Relaxed structures: InGaAl2P4

A uniaxial stress strained InGaAl2P4 along [0001]. Positive strain is tensile. The atoms and the rest of the lattice relaxed, so that the only stress is the imposed one.

InGaAl2P4 (R3m), relaxed in PBEsol (VASP):
{"group": "R3m", "cell": {"a": 3.932, "c": 77.209}, "sites": [["Al", "3a", 0, 0, 0.2499], ["Al", "3a", 0, 0, 0.5025], ["Al", "3a", 0, 0, 0.7499], ["Al", "3a", 0, 0, 0.9974], ["Ga", "3a", 0, 0, 0.6238], ["Ga", "3a", 0, 0, 0.8763], ["In", "3a", 0, 0, 0.1266], ["In", "3a", 0, 0, 0.3741], ["P", "3a", 0, 0, 0.0279], ["P", "3a", 0, 0, 0.1595], ["P", "3a", 0, 0, 0.2806], ["P", "3a", 0, 0, 0.407], ["P", "3a", 0, 0, 0.5331], ["P", "3a", 0, 0, 0.6544], ["P", "3a", 0, 0, 0.7804], ["P", "3a", 0, 0, 0.9069]]}

InGaAl2P4 (R3m), -1.5% uniaxial strain along [0001], relaxed in PBEsol (VASP):
{"group": "R3m", "cell": {"a": 3.945, "c": 76.051}, "sites": [["Al", "3a", 0, 0, 0.2498], ["Al", "3a", 0, 0, 0.5023], ["Al", "3a", 0, 0, 0.7498], ["Al", "3a", 0, 0, 0.9973], ["Ga", "3a", 0, 0, 0.6236], ["Ga", "3a", 0, 0, 0.8761], ["In", "3a", 0, 0, 0.1265], ["In", "3a", 0, 0, 0.3739], ["P", "3a", 0, 0, 0.028], ["P", "3a", 0, 0, 0.1596], ["P", "3a", 0, 0, 0.2807], ["P", "3a", 0, 0, 0.4071], ["P", "3a", 0, 0, 0.5332], ["P", "3a", 0, 0, 0.6545], ["P", "3a", 0, 0, 0.7805], ["P", "3a", 0, 0, 0.907]]}

InGaAl2P4 (R3m), -0.75% uniaxial strain along [0001], relaxed in PBEsol (VASP):
{"group": "R3m", "cell": {"a": 3.938, "c": 76.63}, "sites": [["Al", "3a", 0, 0, 0.2499], ["Al", "3a", 0, 0, 0.5024], ["Al", "3a", 0, 0, 0.7499], ["Al", "3a", 0, 0, 0.9973], ["Ga", "3a", 0, 0, 0.6237], ["Ga", "3a", 0, 0, 0.8762], ["In", "3a", 0, 0, 0.1265], ["In", "3a", 0, 0, 0.374], ["P", "3a", 0, 0, 0.0279], ["P", "3a", 0, 0, 0.1595], ["P", "3a", 0, 0, 0.2806], ["P", "3a", 0, 0, 0.407], ["P", "3a", 0, 0, 0.5332], ["P", "3a", 0, 0, 0.6544], ["P", "3a", 0, 0, 0.7804], ["P", "3a", 0, 0, 0.9069]]}

InGaAl2P4 (R3m), +0.75% uniaxial strain along [0001], relaxed in PBEsol (VASP):
{"group": "R3m", "cell": {"a": 3.925, "c": 77.788}, "sites": [["Al", "3a", 0, 0, 0.25], ["Al", "3a", 0, 0, 0.5025], ["Al", "3a", 0, 0, 0.75], ["Al", "3a", 0, 0, 0.9975], ["Ga", "3a", 0, 0, 0.6238], ["Ga", "3a", 0, 0, 0.8763], ["In", "3a", 0, 0, 0.1266], ["In", "3a", 0, 0, 0.3741], ["P", "3a", 0, 0, 0.0278], ["P", "3a", 0, 0, 0.1594], ["P", "3a", 0, 0, 0.2805], ["P", "3a", 0, 0, 0.4069], ["P", "3a", 0, 0, 0.5331], ["P", "3a", 0, 0, 0.6543], ["P", "3a", 0, 0, 0.7803], ["P", "3a", 0, 0, 0.9068]]}

InGaAl2P4 (R3m), +1.5% uniaxial strain along [0001], relaxed in PBEsol (VASP):
{"group": "R3m", "cell": {"a": 3.919, "c": 78.367}, "sites": [["Al", "3a", 0, 0, 0.2501], ["Al", "3a", 0, 0, 0.5026], ["Al", "3a", 0, 0, 0.75], ["Al", "3a", 0, 0, 0.9975], ["Ga", "3a", 0, 0, 0.6239], ["Ga", "3a", 0, 0, 0.8764], ["In", "3a", 0, 0, 0.1267], ["In", "3a", 0, 0, 0.3742], ["P", "3a", 0, 0, 0.0278], ["P", "3a", 0, 0, 0.1593], ["P", "3a", 0, 0, 0.2805], ["P", "3a", 0, 0, 0.4068], ["P", "3a", 0, 0, 0.533], ["P", "3a", 0, 0, 0.6542], ["P", "3a", 0, 0, 0.7803], ["P", "3a", 0, 0, 0.9068]]}

InGaAl2P4 (R3m), +1.5% uniaxial strain along [0001], other dimensions held, relaxed in PBEsol (VASP):
{"group": "R3m", "cell": {"a": 3.932, "c": 78.367}, "sites": [["Al", "3a", 0, 0, 0.25], ["Al", "3a", 0, 0, 0.5026], ["Al", "3a", 0, 0, 0.75], ["Al", "3a", 0, 0, 0.9975], ["Ga", "3a", 0, 0, 0.6239], ["Ga", "3a", 0, 0, 0.8764], ["In", "3a", 0, 0, 0.1266], ["In", "3a", 0, 0, 0.3741], ["P", "3a", 0, 0, 0.0278], ["P", "3a", 0, 0, 0.1593], ["P", "3a", 0, 0, 0.2805], ["P", "3a", 0, 0, 0.4068], ["P", "3a", 0, 0, 0.533], ["P", "3a", 0, 0, 0.6543], ["P", "3a", 0, 0, 0.7803], ["P", "3a", 0, 0, 0.9068]]}
